Computed properties of V4Pt3Co (P4/mmm)

V4Pt3Co was built from V4Ru3Co (P4/mmm) by replacing Ru by Pt.

PBEsol: plane-wave DFT (Quantum ESPRESSO), gave the structure
SevenNet-0: machine-learned potential, relaxed for itself

Computing times, on virtual CPUs of a shared Intel Xeon server
Method | k-points | One run
PBEsol (Quantum ESPRESSO) | 13×13×4 | 2.6 min on 8 CPUs
r2SCAN (VASP) | 13×13×4 | not given
SevenNet-0 | n/a | under 1 s on 1 CPU
One run is the wall time to compute the 8-atom cell from scratch, at fixed geometry with those k-points, plus any analysis of its bands, orbitals and charges, which differs between methods.

A machine-learned potential finds that this structure, once disturbed, distorts and gains at least 192 meV per atom. The properties listed below are for a state with no moment on Co. The density of states is a broadened average over interpolated bands, and can be 20% or more from the value at the Fermi level itself.

Property | Method and value
Formation energy (eV/atom) | PBEsol gives −0.261, SevenNet-0 gives −0.353
Volume per atom (Å³) | PBEsol gives 13.51, SevenNet-0 gives 14.20
Density of states at E_F (states/eV per atom) | PBEsol gives 1.40

It has no band gap in PBEsol, and the states at the Fermi level are mainly V d.

At 0 K, SevenNet-0 finds it unstable against strain.

The crystal is tetragonal (P4/mmm). Its primitive cell in JSON:
{"lattice_angstrom": [[3.2141, 0.0, 0.0], [0.0, 3.2141, 0.0], [0.0, 0.0, 10.4634]], "species": ["V", "V", "V", "V", "Co", "Pt", "Pt", "Pt"], "fractional": [[0.0, 0.0, 0.1074], [0.0, 0.0, 0.8926], [0.0, 0.0, 0.3736], [0.0, 0.0, 0.6264], [0.5, 0.5, 0.0], [0.5, 0.5, 0.5], [0.5, 0.5, 0.2434], [0.5, 0.5, 0.7566]]}